Relaxed structures: SnGeO4

The outermost plane of O on both faces of a (010) film of SnGeO4 was replaced by S, Se or Te. The film has 18 atoms in its cell. They relaxed, at the in-plane lattice that an earlier step gave it.

A (010) film of SnGeO4, about 7 Å thick (on the ordered crystal's own axes), relaxed in PBEsol (GPAW):
18
Lattice="4.9274 0.0052 0 -0.2837 4.9027 0 0 0 19.5997" pbc="T T F"
O 4.082 1.464 6.501
O 2.941 3.773 6.485
Ge 2.722 2.273 7.415
Sn 4.53 4.735 7.365
O 1.748 0.797 7.943
O 0.707 3.184 8.171
O 4.182 0.81 9.084
O 3.189 3.164 9.052
Sn 2.464 0.003 9.8
Ge -0.142 2.451 9.8
O 1.455 1.744 10.548
O 0.461 4.098 10.516
O 3.937 1.724 11.429
O 2.895 4.11 11.656
Sn 0.113 0.173 12.235
Ge 1.922 2.635 12.185
O 1.702 1.134 13.115
O 0.562 3.444 13.098

A (010) film of SnGeO4, about 7 Å thick (on the ordered crystal's own axes), with S for the outermost O, relaxed in PBEsol (GPAW):
18
Lattice="4.9274 0.0052 0 -0.2837 4.9027 0 0 0 19.63" pbc="T T F"
S 4.285 1.045 5.453
S 1.92 3.209 5.893
Sn 0.519 4.882 7.071
Ge 3.347 2.207 7.293
O 2.477 0.748 7.919
O -0.008 1.63 8.161
O 3.2 3.166 8.99
O 0.596 4.024 9.005
Sn 2.464 0.003 9.815
Ge -0.142 2.451 9.815
O 4.048 0.884 10.625
O 1.443 1.742 10.64
O 4.652 3.278 11.469
O 2.166 4.16 11.711
Ge 1.296 2.701 12.337
Sn 4.125 0.025 12.559
S 2.724 1.699 13.737
S 0.358 3.863 14.177

A (010) film of SnGeO4, about 7 Å thick (on the ordered crystal's own axes), with Se for the outermost O, relaxed in PBEsol (GPAW):
18
Lattice="4.9274 0.0052 0 -0.2837 4.9027 0 0 0 19.63" pbc="T T F"
Se 4.273 1.159 5.251
Se 1.899 3.199 5.714
Sn 0.446 4.862 7.077
Ge 3.336 2.237 7.308
O 2.466 0.738 7.888
O -0.015 1.637 8.142
O 3.192 3.163 9.014
O 0.595 4.017 9.029
Sn 2.464 0.003 9.815
Ge -0.142 2.451 9.815
O 4.048 0.891 10.601
O 1.452 1.745 10.616
O 4.658 3.271 11.488
O 2.178 4.17 11.742
Ge 1.308 2.671 12.322
Sn 4.198 0.046 12.553
Se 2.745 1.709 13.916
Se 0.37 3.749 14.379
